Computed properties of LaWO4 (I41/a)

LaWO4 was derived from LaMoO4 (I41/a) by replacing Mo by W.

We optimised the atoms and lattice with plane-wave r2SCAN in VASP, keeping the symmetry. We then ran BEEF-vdW (VASP) on the result. For comparison we relaxed it with PBEsol (Quantum ESPRESSO) and the machine-learned potential PET-OMat-S.

Computing times, on virtual CPUs of a shared Intel Xeon server
Method | k-points | One run
r2SCAN (VASP) | 8×8×8 | not given
r2SCAN (GPAW) | 8×8×8 | 53 min on 8 CPUs
PBEsol (Quantum ESPRESSO) | 8×8×8 | not given
BEEF-vdW (VASP) | 8×8×8 | not given
HSE06 (VASP) | 5×5×5 | not given
PET-OMat-S | n/a | under 1 s on 1 CPU
One run is the wall time to compute the 12-atom cell from scratch, at fixed geometry with those k-points, plus any analysis of its bands, orbitals and charges, which differs between methods.

A machine-learned potential finds that this structure, once disturbed, distorts and gains at least 67 meV per atom. BEEF-vdW is a GGA with nonlocal correlation for dispersion forces, fitted with surface chemistry in mind. The density of states is a broadened average over interpolated bands, and can be 20% or more from the value at the Fermi level itself. A review of the runs doubts the band gap, density of states and formation energy, as a missing or small moment may come from starting with too little spin, or none.

Property | Method and value
Formation energy (eV/atom) | r2SCAN gives −2.868, PBEsol gives −2.659
Volume per atom (Å³) | r2SCAN gives 14.30, PBEsol gives 13.95, PET-OMat-S gives 14.72
Density of states within 0.4 eV of E_F (states/eV per atom) | r2SCAN gives 0.48, PBEsol gives 0.56, BEEF-vdW gives 0.54

It has no band gap in r2SCAN, and the states at the Fermi level are mainly W d.

At 0 K, PET-OMat-S finds it unstable against strain.

The crystal is tetragonal (I41/a). Its primitive cell in POSCAR format:
LaWO4
1.0
-2.7245 2.7245 5.7811
2.7245 -2.7245 5.7811
2.7245 2.7245 -5.7811
O W La
8 2 2
Direct
0.6741 0.5826 0.4116
0.0759 0.6674 0.0884
0.3326 0.4211 0.4085
0.4174 0.8289 0.0915
0.1711 0.2625 0.5884
0.5789 0.9875 0.9116
0.0125 0.9241 0.5915
0.7375 0.3259 0.9085
0.25 0.75 0.5
0.5 0.5 0
0.75 0.25 0.5
0 0 0